Monoclinic Ni3Ga2Sn2 from first principles

The starting structure is that of Ni3Sn4 (C2/m), with half of the Sn replaced by Ga in one ordered arrangement.

We optimised the atoms and lattice with plane-wave PBE in GPAW, keeping the symmetry. For comparison we relaxed it with the machine-learned potential PET-OMat-S.

Computing times, on virtual CPUs of a shared server
Method | k-points | One run
PBE (GPAW) | 10×10×8 | 4.5 min on 8 CPUs
PET-OMat-S | n/a | under 1 s on 1 CPU
One run is the wall time to compute the 7-atom cell from scratch, at fixed geometry with those k-points, plus any analysis of its bands, orbitals and charges, which differs between methods.

The density of states is a broadened average over interpolated bands, and can be 20% or more from the value at the Fermi level itself. The properties listed below are for a state with no moment on Ni.

The crystal is monoclinic (C2/m). Its primitive cell in JSON:
{"lattice_angstrom": [[6.0554, -1.9736, -0.2478], [6.0554, 1.9736, -0.2478], [-1.5398, 0.0, 4.9499]], "species": ["Ni", "Ni", "Ni", "Ga", "Ga", "Sn", "Sn"], "fractional": [[0.0, 0.0, 0.0], [0.7779, 0.7779, 0.6714], [0.2221, 0.2221, 0.3286], [0.5906, 0.5906, 0.2664], [0.4094, 0.4094, 0.7336], [0.8445, 0.8445, 0.2189], [0.1555, 0.1555, 0.7811]]}

Property | Method and value
Formation energy (eV/atom) | PBE gives −0.273, PET-OMat-S gives −0.262
Volume per atom (Å³) | PBE gives 16.69, PET-OMat-S gives 16.61
Bulk modulus (GPa) | PET-OMat-S gives 90
Density of states at E_F (states/eV per atom) | PBE gives 0.34

It has no band gap in PBE.

At 0 K, PET-OMat-S finds no imaginary vibration in a supercell of 56 atoms.